Relaxed structures: MgTe

Biaxial strain was applied to MgTe in the (0001) plane. Positive strain is tensile. The atoms and the rest of the lattice relaxed, so that the only stress is the imposed one.

MgTe (P63mc), relaxed in revPBE (SIESTA):
{"group": "P6_3mc", "cell": {"a": 4.664, "c": 7.566}, "sites": [["Mg", "2b", "1/3", "2/3", 0.9963], ["Te", "2b", "1/3", "2/3", 0.3737]]}

MgTe (P63mc), -1% biaxial strain in the (0001) plane, relaxed in PBE (Quantum ESPRESSO):
{"group": "P6_3mc", "cell": {"a": 4.562, "c": 7.563}, "sites": [["Mg", "2b", "1/3", "2/3", 0.9986], ["Te", "2b", "1/3", "2/3", 0.3714]]}

MgTe (P63mc), -1% biaxial strain in the (0001) plane, relaxed in r2SCAN (VASP):
{"group": "P6_3mc", "cell": {"a": 4.527, "c": 7.509}, "sites": [["Mg", "2b", "1/3", "2/3", 0.9986], ["Te", "2b", "1/3", "2/3", 0.3714]]}

MgTe (P63mc), -1% biaxial strain in the (0001) plane, relaxed in revPBE (SIESTA):
{"group": "P6_3mc", "cell": {"a": 4.617, "c": 7.631}, "sites": [["Mg", "2b", "1/3", "2/3", 0.9981], ["Te", "2b", "1/3", "2/3", 0.3719]]}

MgTe (P63mc), -0.5% biaxial strain in the (0001) plane, relaxed in PBE (Quantum ESPRESSO):
{"group": "P6_3mc", "cell": {"a": 4.585, "c": 7.533}, "sites": [["Mg", "2b", "1/3", "2/3", 0.9977], ["Te", "2b", "1/3", "2/3", 0.3723]]}

MgTe (P63mc), -0.5% biaxial strain in the (0001) plane, relaxed in r2SCAN (VASP):
{"group": "P6_3mc", "cell": {"a": 4.55, "c": 7.479}, "sites": [["Mg", "2b", "1/3", "2/3", 0.9977], ["Te", "2b", "1/3", "2/3", 0.3723]]}

MgTe (P63mc), -0.5% biaxial strain in the (0001) plane, relaxed in revPBE (SIESTA):
{"group": "P6_3mc", "cell": {"a": 4.641, "c": 7.598}, "sites": [["Mg", "2b", "1/3", "2/3", 0.9972], ["Te", "2b", "1/3", "2/3", 0.3728]]}

MgTe (P63mc), +0.5% biaxial strain in the (0001) plane, relaxed in PBE (Quantum ESPRESSO):
{"group": "P6_3mc", "cell": {"a": 4.631, "c": 7.47}, "sites": [["Mg", "2b", "1/3", "2/3", 0.996], ["Te", "2b", "1/3", "2/3", 0.374]]}

MgTe (P63mc), +0.5% biaxial strain in the (0001) plane, relaxed in r2SCAN (VASP):
{"group": "P6_3mc", "cell": {"a": 4.596, "c": 7.419}, "sites": [["Mg", "2b", "1/3", "2/3", 0.996], ["Te", "2b", "1/3", "2/3", 0.374]]}

MgTe (P63mc), +0.5% biaxial strain in the (0001) plane, relaxed in revPBE (SIESTA):
{"group": "P6_3mc", "cell": {"a": 4.687, "c": 7.53}, "sites": [["Mg", "2b", "1/3", "2/3", 0.9954], ["Te", "2b", "1/3", "2/3", 0.3746]]}

MgTe (P63mc), +1% biaxial strain in the (0001) plane, relaxed in PBE (Quantum ESPRESSO):
{"group": "P6_3mc", "cell": {"a": 4.654, "c": 7.439}, "sites": [["Mg", "2b", "1/3", "2/3", 0.9951], ["Te", "2b", "1/3", "2/3", 0.3749]]}

MgTe (P63mc), +1% biaxial strain in the (0001) plane, relaxed in r2SCAN (VASP):
{"group": "P6_3mc", "cell": {"a": 4.619, "c": 7.39}, "sites": [["Mg", "2b", "1/3", "2/3", 0.9951], ["Te", "2b", "1/3", "2/3", 0.3749]]}

MgTe (P63mc), +1% biaxial strain in the (0001) plane, relaxed in revPBE (SIESTA):
{"group": "P6_3mc", "cell": {"a": 4.711, "c": 7.495}, "sites": [["Mg", "2b", "1/3", "2/3", 0.9944], ["Te", "2b", "1/3", "2/3", 0.3756]]}

MgTe (P63mc), +1% biaxial strain in the (0001) plane, other dimensions held, relaxed in PBE (Quantum ESPRESSO):
{"group": "P6_3mc", "cell": {"a": 4.654, "c": 7.502}, "sites": [["Mg", "2b", "1/3", "2/3", 0.9959], ["Te", "2b", "1/3", "2/3", 0.3741]]}

MgTe (P63mc), +1% biaxial strain in the (0001) plane, other dimensions held, relaxed in r2SCAN (VASP):
{"group": "P6_3mc", "cell": {"a": 4.619, "c": 7.449}, "sites": [["Mg", "2b", "1/3", "2/3", 0.9959], ["Te", "2b", "1/3", "2/3", 0.3741]]}

MgTe (P63mc), +1% biaxial strain in the (0001) plane, other dimensions held, relaxed in revPBE (SIESTA):
{"group": "P6_3mc", "cell": {"a": 4.711, "c": 7.567}, "sites": [["Mg", "2b", "1/3", "2/3", 0.9954], ["Te", "2b", "1/3", "2/3", 0.3746]]}
